Relaxed structures: TiRu6Si5

Films of TiRu6Si5 with (010) faces were cut to different thicknesses. Each has the bulk's composition, and bare surfaces. Indices refer to the conventional cell of the ordered crystal (Cmmm). The in-plane lattice was held at the bulk's, and all atoms relaxed.

The (010) surface of TiRu6Si5 (Cmmm), 6.2 Å film, relaxed in r2SCAN:
12
Lattice="5.8643 0 0 0 4.1462 0 0 0 17.2151" pbc="T T F"
Si 2.932 0 6.474
Si 0 0 6.616
Ru 1.506 2.073 6.567
Ru 4.358 2.073 6.567
Ru 1.533 0 8.608
Ru 4.331 0 8.608
Ti 0 2.073 8.608
Si 2.932 2.073 8.608
Si 0 0 10.599
Ru 1.506 2.073 10.648
Ru 4.358 2.073 10.648
Si 2.932 0 10.741

The (010) surface of TiRu6Si5 (Cmmm), 6.2 Å film, relaxed in PBEsol:
12
Lattice="5.8555 0 0 0 4.1385 0 0 0 17.2151" pbc="T T F"
Si 2.928 0 6.47
Si 0 0 6.622
Ru 1.503 2.069 6.572
Ru 4.352 2.069 6.572
Ru 1.533 0 8.608
Ru 4.322 0 8.608
Ti 0 2.069 8.608
Si 2.928 2.069 8.608
Si 0 0 10.593
Ru 1.503 2.069 10.643
Ru 4.352 2.069 10.643
Si 2.928 0 10.745

The (010) surface of TiRu6Si5 (Cmmm), 12.4 Å film, relaxed in r2SCAN:
24
Lattice="5.8643 0 0 0 4.1462 0 0 0 23.4361" pbc="T T F"
Si 2.932 0 6.448
Si 0 0 6.591
Ru 1.505 2.073 6.584
Ru 4.36 2.073 6.584
Ti 0 2.073 8.575
Si 2.932 2.073 8.565
Ru 1.529 0 8.655
Ru 4.335 0 8.655
Si 0 0 10.64
Si 2.932 0 10.691
Ru 1.486 2.073 10.737
Ru 4.378 2.073 10.737
Ru 1.486 0 12.699
Ru 4.378 0 12.699
Si 2.932 2.073 12.745
Si 0 2.073 12.796
Ru 1.529 2.073 14.782
Ru 4.335 2.073 14.782
Ti 0 0 14.861
Si 2.932 0 14.871
Si 0 2.073 16.845
Ru 1.505 0 16.852
Ru 4.36 0 16.852
Si 2.932 2.073 16.989

The (010) surface of TiRu6Si5 (Cmmm), 12.4 Å film, relaxed in PBEsol:
24
Lattice="5.8555 0 0 0 4.1385 0 0 0 23.4361" pbc="T T F"
Si 2.928 0 6.449
Si 0 0 6.603
Ru 1.502 2.069 6.597
Ru 4.353 2.069 6.597
Ti 0 2.069 8.58
Si 2.928 2.069 8.578
Ru 1.528 0 8.659
Ru 4.328 0 8.659
Si 0 0 10.634
Si 2.928 0 10.692
Ru 1.482 2.069 10.739
Ru 4.373 2.069 10.739
Ru 1.482 0 12.697
Ru 4.373 0 12.697
Si 2.928 2.069 12.744
Si 0 2.069 12.803
Ru 1.528 2.069 14.777
Ru 4.328 2.069 14.777
Ti 0 0 14.856
Si 2.928 0 14.858
Ru 1.502 0 16.839
Ru 4.353 0 16.839
Si 0 2.069 16.834
Si 2.928 2.069 16.987

The (010) surface of TiRu6Si5 (Cmmm), 18.7 Å film, relaxed in r2SCAN:
36
Lattice="5.8643 0 0 0 4.1462 0 0 0 29.6571" pbc="T T F"
Si 2.932 0 6.433
Si 0 0 6.581
Ru 1.504 2.073 6.584
Ru 4.36 2.073 6.584
Ti 0 2.073 8.568
Si 2.932 2.073 8.556
Ru 1.528 0 8.659
Ru 4.337 0 8.659
Si 0 0 10.628
Si 2.932 0 10.683
Ru 1.485 2.073 10.753
Ru 4.379 2.073 10.753
Ru 1.489 0 12.729
Ru 4.375 0 12.729
Si 0 2.073 12.775
Si 2.932 2.073 12.752
Ti 0 0 14.829
Si 2.932 0 14.829
Ru 1.519 2.073 14.829
Ru 4.345 2.073 14.829
Ru 1.489 0 16.928
Ru 4.375 0 16.928
Si 0 2.073 16.882
Si 2.932 2.073 16.905
Ru 1.485 2.073 18.904
Ru 4.379 2.073 18.904
Si 0 0 19.029
Si 2.932 0 18.975
Ru 1.528 0 20.999
Ru 4.337 0 20.999
Ti 0 2.073 21.089
Si 2.932 2.073 21.101
Si 0 0 23.076
Ru 1.504 2.073 23.073
Ru 4.36 2.073 23.073
Si 2.932 0 23.224

The (010) surface of TiRu6Si5 (Cmmm), 18.7 Å film, relaxed in PBEsol:
36
Lattice="5.8555 0 0 0 4.1385 0 0 0 29.6571" pbc="T T F"
Si 2.928 0 6.44
Si 0 0 6.597
Ru 1.502 2.069 6.6
Ru 4.353 2.069 6.6
Ti 0 2.069 8.576
Si 2.928 2.069 8.574
Ru 1.525 0 8.667
Ru 4.33 0 8.667
Si 0 0 10.628
Si 2.928 0 10.688
Ru 1.482 2.069 10.758
Ru 4.374 2.069 10.758
Ru 1.486 0 12.734
Ru 4.37 0 12.734
Si 0 2.069 12.786
Si 2.928 2.069 12.756
Ti 0 0 14.829
Si 2.928 0 14.829
Ru 1.516 2.069 14.829
Ru 4.34 2.069 14.829
Ru 1.486 0 16.923
Ru 4.37 0 16.923
Si 0 2.069 16.871
Si 2.928 2.069 16.902
Ru 1.482 2.069 18.899
Ru 4.374 2.069 18.899
Si 0 0 19.029
Si 2.928 0 18.969
Ru 1.525 0 20.99
Ru 4.33 0 20.99
Ti 0 2.069 21.081
Si 2.928 2.069 21.083
Si 0 0 23.06
Ru 1.502 2.069 23.057
Ru 4.353 2.069 23.057
Si 2.928 0 23.217
